Computed properties of Mo2CoAg (Pmm2)

The starting structure is that of MoPt (Pmma), with Pt replaced by equal parts of Co and Ag in one ordered arrangement.

Method
We optimised the atoms and lattice with plane-wave PBEsol in GPAW, keeping the symmetry. For comparison we relaxed it with the machine-learned potential SevenNet-l3i5.

Computing times, on virtual CPUs of a shared Intel Xeon server
Method | k-points | One run
PBEsol (GPAW) | 13×8×7 | 2.6 min on 2 CPUs
r2SCAN (Quantum ESPRESSO) | 13×8×7 | not given
r2SCAN-L (VASP) | 13×8×7 | not given
RPA@r2SCAN (VASP) | n/a | not given
SevenNet-l3i5 | n/a | under 1 s on 1 CPU
One run is the wall time to compute the 4-atom cell from scratch, at fixed geometry with those k-points, plus any analysis of its bands, orbitals and charges, which differs between methods. The RPA's time for a cell covers about twenty starts of its program, on the primitive cell and several k-meshes, which count as one run.

A machine-learned potential finds that this structure, once disturbed, distorts and gains at least 19 meV per atom. The properties listed below are for a state with no moment on Co. The Fermi velocity is from interpolated bands, which at times puts it 10 to 20% too low. The density of states is a broadened average over interpolated bands, and can be 20% or more from the value at the Fermi level itself.

Properties
Property | Method and value
Formation energy (eV/atom) | PBEsol gives 0.357, SevenNet-l3i5 gives 0.423
Volume per atom (Å³) | PBEsol gives 14.14, SevenNet-l3i5 gives 14.98
Density of states at E_F (states/eV per atom) | PBEsol gives 0.89
Mean Fermi velocity (10⁵ m/s) | PBEsol gives 3.1

It has no band gap in PBEsol, and the states at the Fermi level are mainly Mo d and Co d.

Stability
At 0 K, SevenNet-l3i5 finds it unstable against strain. In PBEsol it is unstable against its elements. The RPA's numerical error is about 5 meV per atom in a crystal with a clear gap and 15 in one without, or at times three times that, so it doesn't resolve smaller differences. Its formation energies count from magnetic elements whose own energies can be 0.1 to 0.2 eV per atom off. In RPA@r2SCAN (VASP), at the PBEsol geometry and so with some strain energy, this crystal's formation energy from the elements is 0.420 eV/atom.

Structure
The crystal is orthorhombic (Pmm2). Its primitive cell in POSCAR format:
Mo2CoAg
1.0
2.6664 0 0
0 4.3695 0
0 0 4.8558
Co Mo Ag
1 2 1
Direct
0.5 0.5 0.6687
0 0 0.8344
0 0.5 0.1463
0.5 0 0.3506